Relaxed structures: In2PAs

Biaxial strain was applied to In2PAs in the (0001) plane. Positive strain is tensile. The atoms and the rest of the lattice relaxed, so that the only stress is the imposed one.

In2PAs (P3m1), relaxed in OFR2 (VASP):
{"group": "P3m1", "cell": {"a": 4.217, "c": 13.864}, "sites": [["As", "1a", 0, 0, 0.4399], ["As", "1c", "2/3", "1/3", 0.1836], ["In", "1a", 0, 0, 0.2503], ["In", "1a", 0, 0, 0.7502], ["In", "1c", "2/3", "1/3", 0.5068], ["In", "1c", "2/3", "1/3", 0.9936], ["P", "1a", 0, 0, 0.9347], ["P", "1c", "2/3", "1/3", 0.691]]}

In2PAs (P3m1), -2.4% biaxial strain in the (0001) plane, relaxed in r2SCAN (our DFT code):
{"group": "P3m1", "cell": {"a": 4.137, "c": 14.115}, "sites": [["As", "1a", 0, 0, 0.4383], ["As", "1c", "2/3", "1/3", 0.1819], ["In", "1a", 0, 0, 0.2519], ["In", "1a", 0, 0, 0.7517], ["In", "1c", "2/3", "1/3", 0.5085], ["In", "1c", "2/3", "1/3", 0.9951], ["P", "1a", 0, 0, 0.9331], ["P", "1c", "2/3", "1/3", 0.6895]]}

In2PAs (P3m1), -2.4% biaxial strain in the (0001) plane, relaxed in PBEsol (our DFT code):
{"group": "P3m1", "cell": {"a": 4.119, "c": 14.065}, "sites": [["As", "1a", 0, 0, 0.4383], ["As", "1c", "2/3", "1/3", 0.1815], ["In", "1a", 0, 0, 0.252], ["In", "1a", 0, 0, 0.7518], ["In", "1c", "2/3", "1/3", 0.509], ["In", "1c", "2/3", "1/3", 0.9948], ["P", "1a", 0, 0, 0.9329], ["P", "1c", "2/3", "1/3", 0.6897]]}

In2PAs (P3m1), -2.4% biaxial strain in the (0001) plane, relaxed in OFR2 (VASP):
{"group": "P3m1", "cell": {"a": 4.116, "c": 14.06}, "sites": [["As", "1a", 0, 0, 0.4381], ["As", "1c", "2/3", "1/3", 0.1818], ["In", "1a", 0, 0, 0.252], ["In", "1a", 0, 0, 0.7518], ["In", "1c", "2/3", "1/3", 0.5085], ["In", "1c", "2/3", "1/3", 0.9953], ["P", "1a", 0, 0, 0.9331], ["P", "1c", "2/3", "1/3", 0.6894]]}

In2PAs (P3m1), -1.2% biaxial strain in the (0001) plane, relaxed in r2SCAN (our DFT code):
{"group": "P3m1", "cell": {"a": 4.188, "c": 14.02}, "sites": [["As", "1a", 0, 0, 0.4392], ["As", "1c", "2/3", "1/3", 0.1828], ["In", "1a", 0, 0, 0.2511], ["In", "1a", 0, 0, 0.7509], ["In", "1c", "2/3", "1/3", 0.5076], ["In", "1c", "2/3", "1/3", 0.9943], ["P", "1a", 0, 0, 0.9339], ["P", "1c", "2/3", "1/3", 0.6903]]}

In2PAs (P3m1), -1.2% biaxial strain in the (0001) plane, relaxed in PBEsol (our DFT code):
{"group": "P3m1", "cell": {"a": 4.17, "c": 13.96}, "sites": [["As", "1a", 0, 0, 0.4392], ["As", "1c", "2/3", "1/3", 0.1825], ["In", "1a", 0, 0, 0.2511], ["In", "1a", 0, 0, 0.7509], ["In", "1c", "2/3", "1/3", 0.508], ["In", "1c", "2/3", "1/3", 0.994], ["P", "1a", 0, 0, 0.9338], ["P", "1c", "2/3", "1/3", 0.6905]]}

In2PAs (P3m1), -1.2% biaxial strain in the (0001) plane, relaxed in OFR2 (VASP):
{"group": "P3m1", "cell": {"a": 4.167, "c": 13.959}, "sites": [["As", "1a", 0, 0, 0.439], ["As", "1c", "2/3", "1/3", 0.1827], ["In", "1a", 0, 0, 0.2511], ["In", "1a", 0, 0, 0.7509], ["In", "1c", "2/3", "1/3", 0.5076], ["In", "1c", "2/3", "1/3", 0.9944], ["P", "1a", 0, 0, 0.9339], ["P", "1c", "2/3", "1/3", 0.6903]]}

In2PAs (P3m1), +1.2% biaxial strain in the (0001) plane, relaxed in r2SCAN (our DFT code):
{"group": "P3m1", "cell": {"a": 4.29, "c": 13.843}, "sites": [["As", "1a", 0, 0, 0.4407], ["As", "1c", "2/3", "1/3", 0.1845], ["In", "1a", 0, 0, 0.2494], ["In", "1a", 0, 0, 0.7495], ["In", "1c", "2/3", "1/3", 0.506], ["In", "1c", "2/3", "1/3", 0.9929], ["P", "1a", 0, 0, 0.9354], ["P", "1c", "2/3", "1/3", 0.6916]]}

In2PAs (P3m1), +1.2% biaxial strain in the (0001) plane, relaxed in PBEsol (our DFT code):
{"group": "P3m1", "cell": {"a": 4.271, "c": 13.781}, "sites": [["As", "1a", 0, 0, 0.4408], ["As", "1c", "2/3", "1/3", 0.1842], ["In", "1a", 0, 0, 0.2494], ["In", "1a", 0, 0, 0.7494], ["In", "1c", "2/3", "1/3", 0.5064], ["In", "1c", "2/3", "1/3", 0.9924], ["P", "1a", 0, 0, 0.9353], ["P", "1c", "2/3", "1/3", 0.692]]}

In2PAs (P3m1), +1.2% biaxial strain in the (0001) plane, relaxed in OFR2 (VASP):
{"group": "P3m1", "cell": {"a": 4.268, "c": 13.77}, "sites": [["As", "1a", 0, 0, 0.4407], ["As", "1c", "2/3", "1/3", 0.1845], ["In", "1a", 0, 0, 0.2494], ["In", "1a", 0, 0, 0.7494], ["In", "1c", "2/3", "1/3", 0.5059], ["In", "1c", "2/3", "1/3", 0.993], ["P", "1a", 0, 0, 0.9355], ["P", "1c", "2/3", "1/3", 0.6916]]}

In2PAs (P3m1), +2.4% biaxial strain in the (0001) plane, relaxed in r2SCAN (our DFT code):
{"group": "P3m1", "cell": {"a": 4.341, "c": 13.76}, "sites": [["As", "1a", 0, 0, 0.4415], ["As", "1c", "2/3", "1/3", 0.1853], ["In", "1a", 0, 0, 0.2487], ["In", "1a", 0, 0, 0.7488], ["In", "1c", "2/3", "1/3", 0.5052], ["In", "1c", "2/3", "1/3", 0.9923], ["P", "1a", 0, 0, 0.936], ["P", "1c", "2/3", "1/3", 0.6923]]}

In2PAs (P3m1), +2.4% biaxial strain in the (0001) plane, relaxed in PBEsol (our DFT code):
{"group": "P3m1", "cell": {"a": 4.322, "c": 13.698}, "sites": [["As", "1a", 0, 0, 0.4416], ["As", "1c", "2/3", "1/3", 0.185], ["In", "1a", 0, 0, 0.2486], ["In", "1a", 0, 0, 0.7487], ["In", "1c", "2/3", "1/3", 0.5057], ["In", "1c", "2/3", "1/3", 0.9917], ["P", "1a", 0, 0, 0.936], ["P", "1c", "2/3", "1/3", 0.6926]]}

In2PAs (P3m1), +2.4% biaxial strain in the (0001) plane, relaxed in OFR2 (VASP):
{"group": "P3m1", "cell": {"a": 4.319, "c": 13.679}, "sites": [["As", "1a", 0, 0, 0.4415], ["As", "1c", "2/3", "1/3", 0.1854], ["In", "1a", 0, 0, 0.2486], ["In", "1a", 0, 0, 0.7487], ["In", "1c", "2/3", "1/3", 0.505], ["In", "1c", "2/3", "1/3", 0.9923], ["P", "1a", 0, 0, 0.9362], ["P", "1c", "2/3", "1/3", 0.6923]]}

In2PAs (P3m1), +2.4% biaxial strain in the (0001) plane, other dimensions held, relaxed in r2SCAN (our DFT code):
{"group": "P3m1", "cell": {"a": 4.341, "c": 13.93}, "sites": [["As", "1a", 0, 0, 0.441], ["As", "1c", "2/3", "1/3", 0.1848], ["In", "1a", 0, 0, 0.2492], ["In", "1a", 0, 0, 0.7493], ["In", "1c", "2/3", "1/3", 0.5057], ["In", "1c", "2/3", "1/3", 0.9928], ["P", "1a", 0, 0, 0.9354], ["P", "1c", "2/3", "1/3", 0.6917]]}

In2PAs (P3m1), +2.4% biaxial strain in the (0001) plane, other dimensions held, relaxed in PBEsol (our DFT code):
{"group": "P3m1", "cell": {"a": 4.322, "c": 13.866}, "sites": [["As", "1a", 0, 0, 0.4411], ["As", "1c", "2/3", "1/3", 0.1845], ["In", "1a", 0, 0, 0.2492], ["In", "1a", 0, 0, 0.7493], ["In", "1c", "2/3", "1/3", 0.5062], ["In", "1c", "2/3", "1/3", 0.9923], ["P", "1a", 0, 0, 0.9354], ["P", "1c", "2/3", "1/3", 0.692]]}

In2PAs (P3m1), +2.4% biaxial strain in the (0001) plane, other dimensions held, relaxed in OFR2 (VASP):
{"group": "P3m1", "cell": {"a": 4.319, "c": 13.864}, "sites": [["As", "1a", 0, 0, 0.4409], ["As", "1c", "2/3", "1/3", 0.1848], ["In", "1a", 0, 0, 0.2493], ["In", "1a", 0, 0, 0.7493], ["In", "1c", "2/3", "1/3", 0.5056], ["In", "1c", "2/3", "1/3", 0.9929], ["P", "1a", 0, 0, 0.9355], ["P", "1c", "2/3", "1/3", 0.6916]]}
